Relaxed structures: SrAgZn2In

In SrAgZn2In, one Ag atom in 5 was replaced by Li, Pd or Au. All runs used one cell of 25 atoms, in which the atoms and the lattice relaxed.

SrAgZn2In (C2), relaxed in r2SCAN (our DFT code):
{"group": "C2", "cell": {"a": 6.225, "b": 11.69, "c": 4.392, "beta": 134.86}, "sites": [["Ag", "2a", 0, 0.3903, 0], ["In", "2b", 0, 0.7479, 0.5], ["Sr", "2a", 0, 0.001, 0], ["Zn", "2a", 0, 0.6139, 0], ["Zn", "2b", 0, 0.2438, 0.5]]}

SrAgZn2In (C2), relaxed in PBEsol (our DFT code):
{"group": "C2", "cell": {"a": 6.155, "b": 11.614, "c": 4.341, "beta": 134.81}, "sites": [["Ag", "2a", 0, 0.3905, 0], ["In", "2b", 0, 0.748, 0.5], ["Sr", "2a", 0, 0.0013, 0], ["Zn", "2a", 0, 0.6124, 0], ["Zn", "2b", 0, 0.2447, 0.5]]}

SrAgZn2In (C2), relaxed in vdW-DF3-opt2 (Quantum ESPRESSO):
{"group": "C2", "cell": {"a": 6.189, "b": 11.707, "c": 4.365, "beta": 134.8}, "sites": [["Ag", "2a", 0, 0.3914, 0], ["In", "2b", 0, 0.7482, 0.5], ["Sr", "2a", 0, 0.0013, 0], ["Zn", "2a", 0, 0.6123, 0], ["Zn", "2b", 0, 0.2437, 0.5]]}

SrAgZn2In (C2), relaxed in HSE06 (our DFT code):
{"group": "C2", "cell": {"a": 6.284, "b": 11.859, "c": 4.431, "beta": 134.84}, "sites": [["Ag", "2a", 0, 0.3902, 0], ["In", "2b", 0, 0.7483, 0.5], ["Sr", "2a", 0, 0.0009, 0], ["Zn", "2a", 0, 0.6127, 0], ["Zn", "2b", 0, 0.2448, 0.5]]}

Li substituting for Ag in SrAgZn2In (C2), 1 in 5, relaxed in r2SCAN (our DFT code):
25
Lattice="2.2039 -6.6296 -5.7866 -2.2039 6.6296 -5.7866 6.6416 2.2199 -5.7866" pbc="T T T"
Zn 6.642 -0.038 -14.536
In 4.409 2.144 -14.493
Ag 6.644 2.171 -12.879
Sr 4.432 4.428 -11.666
Sr 0.031 -0.017 -11.544
Sr 4.395 0.023 -11.544
Zn 2.201 -2.225 -10.283
Zn 2.225 2.231 -10.283
Zn 6.62 2.266 -10.271
Zn 2.244 6.589 -10.271
Zn 6.636 -2.202 -10.11
Zn 4.377 -2.19 -8.743
In 2.213 0.003 -8.734
In 6.658 0.082 -8.707
Zn 0.049 2.196 -8.743
Zn 4.425 2.264 -8.75
In 2.375 4.403 -8.675
Ag 4.347 -4.416 -7.117
Ag 4.423 0.055 -7.093
Ag 0.079 4.422 -7.117
Li 4.432 4.428 -6.949
Sr 2.242 -2.176 -5.737
Sr 2.184 2.182 -5.737
Zn 2.213 0.003 -2.985
In -0.154 2.233 -2.889

Li substituting for Ag in SrAgZn2In (C2), 1 in 5, relaxed in PBEsol (our DFT code):
25
Lattice="2.1831 -6.5317 -5.7725 -2.1831 6.5317 -5.7725 6.5622 2.1816 -5.7725" pbc="T T T"
Zn 6.568 -0.032 -14.497
In 4.357 2.119 -14.453
Ag 6.565 2.138 -12.837
Sr 4.376 4.358 -11.625
Sr 0.03 -0.02 -11.513
Sr 4.344 0.022 -11.513
Zn 2.183 -2.194 -10.274
Zn 2.191 2.196 -10.274
Zn 6.541 2.222 -10.26
Zn 2.212 6.494 -10.26
Zn 6.56 -2.174 -10.137
Zn 4.337 -2.161 -8.716
In 2.187 0.001 -8.707
In 6.579 0.065 -8.68
Zn 0.037 2.164 -8.716
Zn 4.369 2.217 -8.724
In 2.334 4.338 -8.65
Ag 4.303 -4.352 -7.089
Ag 4.371 0.046 -7.065
Ag 0.071 4.355 -7.089
Li 4.376 4.358 -6.946
Sr 2.214 -2.144 -5.718
Sr 2.16 2.146 -5.718
Zn 2.187 0.001 -2.969
In -0.143 2.197 -2.877

Li substituting for Ag in SrAgZn2In (C2), 1 in 5, relaxed in vdW-DF3-opt2 (Quantum ESPRESSO):
25
Lattice="2.1984 -6.5617 -5.8183 -2.1984 6.5617 -5.8183 6.6007 2.1891 -5.8183" pbc="T T T"
Zn 6.609 -0.036 -14.601
In 4.391 2.164 -14.573
Ag 6.601 2.151 -12.919
Sr 4.401 4.376 -11.688
Sr 0.032 -0.024 -11.608
Sr 4.369 0.025 -11.608
Zn 2.207 -2.207 -10.347
Zn 6.6 -2.186 -10.315
Zn 2.193 2.208 -10.347
Zn 6.582 2.218 -10.329
Zn 2.22 6.534 -10.329
Zn 4.388 -2.176 -8.805
In 2.2 0.001 -8.766
In 6.61 0.026 -8.755
Zn 0.012 2.177 -8.805
Zn 4.392 2.226 -8.783
In 2.328 4.361 -8.702
Ag 4.35 -4.37 -7.126
Ag 4.4 0.039 -7.101
Ag 0.05 4.371 -7.126
Li 4.401 4.376 -7.045
Sr 2.23 -2.154 -5.766
Sr 2.17 2.156 -5.766
Zn 2.2 0.001 -2.998
In -0.126 2.202 -2.884

Li substituting for Ag in SrAgZn2In (C2), 1 in 5, relaxed in HSE06 (our DFT code):
25
Lattice="2.2268 -6.6658 -5.8936 -2.2268 6.6658 -5.8936 6.7006 2.2287 -5.8936" pbc="T T T"
Zn 6.705 -0.038 -14.79
In 4.45 2.157 -14.753
Ag 6.703 2.188 -13.113
Sr 4.47 4.449 -11.872
Sr 0.029 -0.016 -11.759
Sr 4.437 0.02 -11.759
Zn 2.222 -2.238 -10.488
Zn 2.244 2.242 -10.488
Zn 6.677 2.273 -10.477
Zn 2.262 6.625 -10.477
Zn 6.697 -2.217 -10.341
Zn 4.422 -2.206 -8.898
In 2.233 0.002 -8.885
In 6.717 0.076 -8.859
Zn 0.044 2.21 -8.898
Zn 4.462 2.271 -8.896
In 2.378 4.426 -8.828
Ag 4.396 -4.443 -7.239
Ag 4.463 0.045 -7.219
Ag 0.07 4.447 -7.239
Li 4.47 4.449 -7.102
Sr 2.256 -2.19 -5.846
Sr 2.209 2.194 -5.846
Zn 2.233 0.002 -3.033
In -0.14 2.244 -2.934

Pd substituting for Ag in SrAgZn2In (C2), 1 in 5, relaxed in r2SCAN (our DFT code):
25
Lattice="2.222 -6.5971 -5.7802 -2.222 6.5971 -5.7802 6.6435 2.1916 -5.7802" pbc="T T T"
Zn 6.651 -0.051 -14.461
In 4.433 2.254 -14.489
Ag 6.635 2.211 -12.826
Sr 4.449 -0.013 -11.57
Sr 4.426 4.392 -11.5
Zn 6.648 -2.205 -10.389
Zn 2.236 -2.204 -10.219
Zn 2.195 2.199 -10.219
Zn 2.195 6.614 -10.215
Zn 4.462 -2.206 -8.754
Zn -0.031 2.201 -8.754
In 6.641 -0.067 -8.709
In 2.215 -0.002 -8.686
Zn 4.423 2.238 -8.681
In 2.212 4.407 -8.662
Pd 4.426 4.392 -7.143
Ag 4.458 -4.392 -7.045
Ag 4.439 -0.024 -7.046
Ag -0.028 4.388 -7.045
Sr 2.198 -2.219 -5.791
Sr 2.232 2.215 -5.791
Sr 6.625 2.2 -5.79
Zn 0.013 -0.021 -4.434
Zn 2.215 -0.002 -2.948
In -0.003 2.186 -2.881

Pd substituting for Ag in SrAgZn2In (C2), 1 in 5, relaxed in PBEsol (our DFT code):
25
Lattice="2.1927 -6.5063 -5.7935 -2.1927 6.5063 -5.7935 6.5297 2.1526 -5.7935" pbc="T T T"
Zn 6.537 -0.053 -14.481
In 4.358 2.198 -14.523
Sr 4.379 -0.024 -11.596
Sr 4.347 4.325 -11.536
Zn 6.539 -2.182 -10.402
Zn 2.189 -2.172 -10.277
Zn 2.167 2.162 -10.277
Zn 2.151 6.506 -10.27
Zn 4.377 -2.18 -8.759
Zn -0.021 2.17 -8.759
In 6.528 -0.055 -8.73
In 2.178 -0.005 -8.711
Zn 4.349 2.195 -8.687
In 2.176 4.333 -8.686
Ag 4.386 -4.338 -7.055
Ag -0.005 0.019 -7.052
Ag 4.362 -0.029 -7.052
Ag -0.029 4.328 -7.055
Pd 4.347 4.325 -7.123
Sr 2.161 -2.194 -5.8
Sr 2.195 2.184 -5.8
Sr 6.507 2.167 -5.803
Zn 0.012 -0.009 -4.476
Zn 2.178 -0.005 -2.944
In -0.013 2.163 -2.892

Pd substituting for Ag in SrAgZn2In (C2), 1 in 5, relaxed in vdW-DF3-opt2 (Quantum ESPRESSO):
25
Lattice="2.2025 -6.5323 -5.8517 -2.2025 6.5323 -5.8517 6.56 2.1616 -5.8517" pbc="T T T"
In 4.379 2.204 -14.667
Zn 6.566 -0.054 -14.632
Sr 4.401 -0.026 -11.713
Sr 4.367 4.342 -11.654
Zn 6.57 -2.19 -10.507
Zn 2.196 -2.182 -10.386
Zn 2.18 2.172 -10.386
Zn 2.163 6.529 -10.378
Zn 4.395 -2.189 -8.859
Zn -0.018 2.18 -8.859
In 6.558 -0.052 -8.815
In 2.188 -0.005 -8.797
Zn 4.37 2.206 -8.781
In 2.188 4.35 -8.769
Pd 4.367 4.342 -7.18
Ag 4.406 -4.355 -7.115
Ag -0.005 0.022 -7.111
Ag 4.381 -0.032 -7.111
Ag -0.03 4.346 -7.115
Sr 2.169 -2.204 -5.858
Sr 2.208 2.194 -5.858
Sr 6.536 2.178 -5.861
Zn 0.011 -0.006 -4.526
Zn 2.188 -0.005 -2.987
In -0.014 2.173 -2.917

Pd substituting for Ag in SrAgZn2In (C2), 1 in 5, relaxed in HSE06 (our DFT code):
25
Lattice="2.2414 -6.6574 -5.8684 -2.2414 6.6574 -5.8684 6.7005 2.2112 -5.8684" pbc="T T T"
Zn 6.707 -0.056 -14.66
In 4.472 2.275 -14.71
Ag 6.69 2.234 -13.023
Sr 4.489 -0.016 -11.749
Sr 4.464 4.432 -11.676
Zn 6.705 -2.225 -10.573
Zn 2.254 -2.225 -10.39
Zn 2.215 2.22 -10.39
Zn 2.213 6.672 -10.387
Zn 4.502 -2.229 -8.876
Zn -0.033 2.224 -8.876
In 6.697 -0.069 -8.842
In 2.234 -0.002 -8.814
Zn 4.462 2.263 -8.792
In 2.237 4.447 -8.783
Pd 4.464 4.432 -7.255
Ag 4.498 -4.432 -7.153
Ag 4.479 -0.027 -7.155
Ag -0.03 4.427 -7.153
Sr 2.214 -2.241 -5.882
Sr 2.254 2.236 -5.882
Sr 6.68 2.222 -5.88
Zn 0.014 -0.019 -4.519
Zn 2.234 -0.002 -2.978
In -0.01 2.205 -2.915

Au substituting for Ag in SrAgZn2In (C2), 1 in 5, relaxed in r2SCAN (our DFT code):
25
Lattice="2.2057 -6.5885 -5.8328 -2.2057 6.5885 -5.8328 6.6163 2.196 -5.8328" pbc="T T T"
Zn 6.614 -0.014 -14.634
In 4.419 2.206 -14.61
Sr 8.805 -4.379 -11.667
Sr 4.427 -0.014 -11.667
Sr 4.411 4.392 -11.642
Zn 6.616 -2.196 -10.355
Zn 2.197 -2.192 -10.335
Zn 2.214 2.192 -10.335
Zn 2.201 6.59 -10.33
Zn 4.412 -2.196 -8.824
In 2.205 0 -8.775
In 6.609 -0.01 -8.777
Zn -0.001 2.196 -8.824
Zn 4.413 2.21 -8.801
In 2.195 4.391 -8.778
Ag 4.423 -4.391 -7.113
Ag 0.003 0.011 -7.108
Ag 4.408 -0.011 -7.108
Ag -0.012 4.391 -7.113
Au 4.411 4.392 -7.105
Sr 2.189 -2.214 -5.835
Sr 2.222 2.214 -5.835
Zn 0.004 -0.002 -4.498
Zn 2.205 0 -2.98
In 0.01 2.197 -2.945

Au substituting for Ag in SrAgZn2In (C2), 1 in 5, relaxed in PBEsol (our DFT code):
25
Lattice="2.1833 -6.5126 -5.8014 -2.1833 6.5126 -5.8014 6.5432 2.1686 -5.8014" pbc="T T T"
Zn 6.541 -0.011 -14.546
In 4.37 2.176 -14.531
Sr 8.71 -4.331 -11.601
Sr 4.379 -0.015 -11.601
Sr 4.361 4.34 -11.576
Zn 2.172 -2.167 -10.298
Zn 6.544 -2.173 -10.309
Zn 2.191 2.165 -10.298
Zn 2.176 6.512 -10.294
Zn 4.363 -2.173 -8.765
Zn -0.001 2.171 -8.765
In 2.181 -0.001 -8.728
In 6.536 -0.009 -8.729
Zn 4.365 2.178 -8.745
In 2.166 4.338 -8.73
Ag 4.376 -4.342 -7.071
Ag 0.003 0.011 -7.066
Ag 4.359 -0.012 -7.066
Ag -0.014 4.34 -7.07
Au 4.361 4.34 -7.065
Sr 2.166 -2.188 -5.8
Sr 2.196 2.187 -5.8
Zn 0.004 -0.001 -4.492
Zn 2.181 -0.001 -2.955
In 0.013 2.173 -2.929

Au substituting for Ag in SrAgZn2In (C2), 1 in 5, relaxed in vdW-DF3-opt2 (Quantum ESPRESSO):
25
Lattice="2.1959 -6.5482 -5.8478 -2.1959 6.5482 -5.8478 6.5792 2.1799 -5.8478" pbc="T T T"
Zn 6.577 -0.012 -14.678
In 4.392 2.179 -14.642
Sr 8.758 -4.353 -11.693
Sr 4.404 -0.017 -11.693
Sr 4.385 4.363 -11.675
Zn 2.181 -2.178 -10.385
Zn 6.581 -2.185 -10.375
Zn 2.205 2.177 -10.385
Zn 2.188 6.544 -10.38
Zn 4.383 -2.185 -8.844
In 2.193 -0.001 -8.797
In 6.574 -0.001 -8.795
Zn 0.004 2.183 -8.844
Zn 4.389 2.19 -8.83
In 2.186 4.36 -8.8
Ag 4.395 -4.367 -7.12
Ag 0.004 0.009 -7.115
Ag 4.382 -0.011 -7.115
Ag -0.009 4.365 -7.12
Au 4.385 4.363 -7.098
Sr 2.177 -2.201 -5.845
Sr 2.21 2.199 -5.845
Zn 0.003 0.003 -4.533
Zn 2.193 -0.001 -2.992
In 0.005 2.186 -2.952

Au substituting for Ag in SrAgZn2In (C2), 1 in 5, relaxed in HSE06 (our DFT code):
25
Lattice="2.2248 -6.6458 -5.9147 -2.2248 6.6458 -5.9147 6.6795 2.217 -5.9147" pbc="T T T"
Zn 6.677 -0.017 -14.817
In 4.466 2.232 -14.813
Sr 4.472 -0.013 -11.835
Sr 4.454 4.432 -11.805
Zn 2.214 -2.21 -10.496
Zn 6.678 -2.214 -10.527
Zn 2.239 2.211 -10.496
Zn 2.225 6.648 -10.487
Zn 4.454 -2.214 -8.938
In 2.226 0.001 -8.895
In 6.666 -0.014 -8.898
Zn -0.001 2.215 -8.938
Zn 4.455 2.235 -8.903
In 2.221 4.428 -8.891
Ag 4.467 -4.427 -7.217
Ag 0.005 0.012 -7.206
Ag 4.448 -0.011 -7.206
Ag -0.014 4.428 -7.217
Au 4.454 4.432 -7.211
Sr 2.208 -2.234 -5.918
Sr 2.244 2.235 -5.918
Sr 6.66 2.231 -5.921
Zn 0.003 -0.002 -4.573
Zn 2.226 0.001 -3.01
In 0.007 2.219 -2.976
